Relaxed structures: Ge

In pure Ge, every Ge atom was replaced by C or Si. Each began in the structure of Ge, and the atoms and the lattice relaxed within its symmetry.

Ge (Fd-3m), relaxed in rSCAN (GPAW):
{"group": "Fd-3m", "origin": 2, "cell": {"a": 5.677}, "sites": [["Ge", "8b", 0.125, 0.125, 0.625]]}

C (Fd-3m), relaxed in rSCAN (GPAW):
{"group": "Fd-3m", "origin": 2, "cell": {"a": 3.555}, "sites": [["C", "8b", 0.125, 0.125, 0.625]]}
